Relaxed structures: TiSi

Films of TiSi with (001) faces were cut to different thicknesses. Each has the bulk's composition, and bare surfaces. The in-plane lattice was held at the bulk's, and all atoms relaxed.

The (001) surface of TiSi (Pnma), 5.0 Å film, relaxed in PBEsol (Quantum ESPRESSO):
8
Lattice="6.4541 0 0 0 3.6201 0 0 0 16.936" pbc="T T F"
Si 2.927 2.715 6.317
Ti 1.074 0.905 6.837
Si 3.548 0.905 7.717
Ti 5.359 2.715 8
Ti 2.132 2.715 8.936
Si 0.321 0.905 9.219
Ti 4.301 0.905 10.099
Si 6.154 2.715 10.619

The (001) surface of TiSi (Pnma), 9.9 Å film, relaxed in PBEsol (Quantum ESPRESSO):
16
Lattice="6.4541 0 0 0 3.6201 0 0 0 21.9004" pbc="T T F"
Si 3.004 2.715 6.393
Ti 1.094 0.905 6.72
Si 3.508 0.905 7.831
Ti 5.366 2.715 7.895
Si 0.281 0.905 9.037
Ti 2.081 2.715 9.041
Ti 4.328 0.905 10.287
Si 6.154 2.715 10.458
Si 2.927 2.715 11.442
Ti 1.101 0.905 11.613
Si 3.508 0.905 12.864
Ti 5.308 2.715 12.86
Ti 2.139 2.715 14.005
Si 0.281 0.905 14.069
Ti 4.321 0.905 15.18
Si 6.231 2.715 15.508

The (001) surface of TiSi (Pnma), 14.9 Å film, relaxed in PBEsol (Quantum ESPRESSO):
24
Lattice="6.4541 0 0 0 3.6201 0 0 0 26.8648" pbc="T T F"
Si 3.009 2.715 6.398
Ti 1.103 0.905 6.714
Si 3.512 0.905 7.84
Ti 5.361 2.715 7.892
Si 0.283 0.905 9.022
Ti 2.082 2.715 9.041
Ti 4.339 0.905 10.307
Si 6.161 2.715 10.443
Si 2.932 2.715 11.448
Ti 1.124 0.905 11.57
Ti 5.314 2.715 12.836
Si 3.504 0.905 12.9
Si 0.277 0.905 13.965
Ti 2.087 2.715 14.029
Ti 4.351 0.905 15.295
Si 6.159 2.715 15.417
Si 2.934 2.715 16.421
Ti 1.112 0.905 16.557
Si 3.51 0.905 17.842
Ti 5.309 2.715 17.824
Si 0.285 0.905 19.025
Ti 2.134 2.715 18.973
Ti 4.33 0.905 20.151
Si 6.236 2.715 20.467

The (001) surface of TiSi (Pnma), 19.9 Å film, relaxed in PBEsol (Quantum ESPRESSO):
32
Lattice="6.4541 0 0 0 3.6201 0 0 0 31.8292" pbc="T T F"
Si 3.011 2.715 6.398
Ti 1.105 0.905 6.712
Si 3.514 0.905 7.84
Ti 5.363 2.715 7.891
Si 0.284 0.905 9.02
Ti 2.084 2.715 9.041
Ti 4.34 0.905 10.31
Si 6.163 2.715 10.442
Si 2.934 2.715 11.449
Ti 1.129 0.905 11.567
Ti 5.312 2.715 12.834
Si 3.507 0.905 12.904
Si 0.279 0.905 13.952
Ti 2.09 2.715 14.03
Ti 4.356 0.905 15.311
Si 6.164 2.715 15.402
Si 2.937 2.715 16.428
Ti 1.129 0.905 16.518
Ti 5.317 2.715 17.799
Si 3.506 0.905 17.877
Si 0.28 0.905 18.925
Ti 2.085 2.715 18.995
Ti 4.356 0.905 20.262
Si 6.161 2.715 20.381
Si 2.936 2.715 21.387
Ti 1.113 0.905 21.519
Si 3.511 0.905 22.809
Ti 5.311 2.715 22.788
Ti 2.136 2.715 23.938
Si 0.287 0.905 23.989
Ti 4.332 0.905 25.117
Si 6.238 2.715 25.431
